La2GdPb9 (P-3m1)

This crystal was modelled from GdPb3 (Pm-3m) by replacing 66.7% of the Gd by La in an ordered pattern.

Structure relaxed by PBEsol in a DFT program. Relaxed separately: the hybrid HISS and the machine-learned potential SevenNet-l3i5.

Computing times, on virtual CPUs of a shared Intel Xeon server
Method | k-points | One run
PBEsol | 6×6×4 | 3 min on 1 CPU
r2SCAN | 6×6×4 | 1.9 min on 2 CPUs
HISS | 6×6×4 | 3.4 min on 16 CPUs
SevenNet-l3i5 | n/a | under 1 s on 1 CPU
One run is the wall time to compute the 12-atom cell from scratch, at fixed geometry with those k-points, plus any analysis of its bands, orbitals and charges, which differs between methods.

PBEsol: This metal's shear constants change too much with the k-mesh or smearing to give. PBEsol: Without U the 4f levels lie too near the Fermi level. HISS: An open 4f shell can settle in one of several states, which need not be the lowest. HISS tends to make a metal's bands too wide and its moments too large, so a GGA is often nearer to measurement. HISS is a doubly range-separated hybrid on PBE, with exact exchange only at middle range. The density of states is a broadened average over interpolated bands, and can be 20% or more from the value at the Fermi level itself. Bulk La2GdPb9 was computed with parallel spins. At its relaxed geometry under PBEsol, the lower of two antiparallel starts ends within 15 meV per magnetic atom, so the true order is left open.

Property | PBEsol | HISS | SevenNet-l3i5
Formation energy (eV/atom) | −0.457 | n/a | −0.416
Spin moment per atom (μB) | 0.56 | 0.61 | n/a
Volume per atom (Å³) | 28.69 | 29.56 | 30.42
Bulk modulus (GPa) | 55 | n/a | 46
Density of states within 0.4 eV of E_F (states/eV per atom) | 0.85 | 0.53 | n/a

It has no band gap in PBEsol. It has none in HISS either.

At 0 K, PBEsol finds no imaginary vibration at the zone centre.

data_La2GdPb9
_symmetry_space_group_name_H-M 'P-3m1'
_symmetry_Int_Tables_number 164
_cell_length_a 6.873
_cell_length_b 6.873
_cell_length_c 8.417
_cell_angle_alpha 90
_cell_angle_beta 90
_cell_angle_gamma 120
loop_
_atom_site_label
_atom_site_fract_x
_atom_site_fract_y
_atom_site_fract_z
La1 0.3333 0.6667 0.1628
Gd1 0 0 0.5
Pb1 0.3285 0.1643 0.17
Pb2 0 0.5 0.5